Relaxed structures: CdBiS2Cl

Biaxial strain was applied to CdBiS2Cl in the (100) plane. Positive strain is tensile. The atoms and the rest of the lattice relaxed, so that the only stress is the imposed one.

CdBiS2Cl (Pnma), -1% biaxial strain in the (100) plane, relaxed in PBEsol (VASP):
{"group": "Pnma", "cell": {"a": 9.496, "b": 3.915, "c": 12.396}, "sites": [["Bi", "4c", 0.1994, 0.75, 0.5224], ["Cd", "4c", 0.0046, 0.25, 0.7618], ["Cl", "4c", 0.0759, 0.75, 0.897], ["S", "4c", 0.0502, 0.25, 0.3879], ["S", "4c", 0.2499, 0.25, 0.6686]]}

CdBiS2Cl (Pnma), -2% biaxial strain in the (100) plane, relaxed in PBEsol (VASP):
{"group": "Pnma", "cell": {"a": 9.615, "b": 3.875, "c": 12.271}, "sites": [["Bi", "4c", 0.1985, 0.75, 0.5224], ["Cd", "4c", 0.0054, 0.25, 0.7632], ["Cl", "4c", 0.0787, 0.75, 0.8989], ["S", "4c", 0.0479, 0.25, 0.3866], ["S", "4c", 0.2491, 0.75, 0.17]]}

CdBiS2Cl (Pnma), -3% biaxial strain in the (100) plane, relaxed in PBEsol (VASP):
{"group": "Pnma", "cell": {"a": 9.749, "b": 3.836, "c": 12.145}, "sites": [["Bi", "4c", 0.1974, 0.75, 0.5225], ["Cd", "4c", 0.0051, 0.25, 0.7651], ["Cl", "4c", 0.0815, 0.75, 0.901], ["S", "4c", 0.0457, 0.25, 0.3853], ["S", "4c", 0.2488, 0.75, 0.1717]]}

CdBiS2Cl (Pnma), -3% biaxial strain in the (100) plane, other dimensions held, relaxed in PBEsol (VASP):
{"group": "Pnma", "cell": {"a": 9.386, "b": 3.836, "c": 12.145}, "sites": [["Bi", "4c", 0.203, 0.75, 0.5195], ["Cd", "4c", 0.0069, 0.25, 0.7621], ["Cl", "4c", 0.0764, 0.75, 0.9019], ["S", "4c", 0.0496, 0.25, 0.3875], ["S", "4c", 0.2477, 0.75, 0.1705]]}
